Ga5PSb4 (R3m)

Ga5PSb4 was derived from In5PSb4 (R3m; itself made from InSb by substitution) by replacing In by Ga.

We optimised the atoms and lattice with plane-wave PBE in VASP, keeping the symmetry. For comparison we relaxed it with the machine-learned potential PET-OMAD-S.

Computing times, on virtual CPUs of a shared server
Method | k-points | One run
PBE (VASP) | 7×7×7 | 3.3 min on 2 CPUs
SCAN (VASP) | 7×7×7 | 14 min on 8 CPUs
PET-OMAD-S | n/a | under 1 s on 1 CPU
One run is the wall time to compute the 10-atom cell from scratch, at fixed geometry with those k-points, plus any analysis of its bands, orbitals and charges, which differs between methods.

The density of states is a broadened average over interpolated bands, and can be 20% or more from the value at the Fermi level itself. The orbitals' densities at the program's own Fermi level add up to more than the PBE density of states. Two such values in three are over 10% too low, and some by half. The formation energy's elemental references include orthorhombic P.

The crystal is trigonal (R3m). Its primitive cell in JSON:
{"lattice_angstrom": [[0.0, -3.7257, -2.151], [0.0, 3.7257, -2.151], [17.5425, 1.2419, 2.151]], "species": ["P", "Ga", "Ga", "Ga", "Ga", "Ga", "Sb", "Sb", "Sb", "Sb"], "fractional": [[0.1005, 0.5502, 0.6507], [0.9955, 0.9977, 0.9932], [0.1912, 0.5956, 0.7868], [0.4088, 0.2044, 0.6131], [0.6041, 0.8021, 0.4062], [0.7998, 0.3999, 0.1997], [0.8938, 0.9469, 0.8408], [0.3062, 0.1531, 0.4593], [0.5022, 0.7511, 0.2532], [0.698, 0.349, 0.0469]]}

Property | Method and value
Formation energy (eV/atom) | PBE gives −0.165, PET-OMAD-S gives −0.136
Volume per atom (Å³) | PBE gives 28.12, PET-OMAD-S gives 26.73
Bulk modulus (GPa) | PET-OMAD-S gives 52
Density of states at E_F (states/eV per atom) | PBE gives 0.04

It has no band gap in PBE, and the states at the Fermi level are mainly Sb p and Ga p.

At 0 K, PET-OMAD-S finds no imaginary vibration in a supercell of 40 atoms.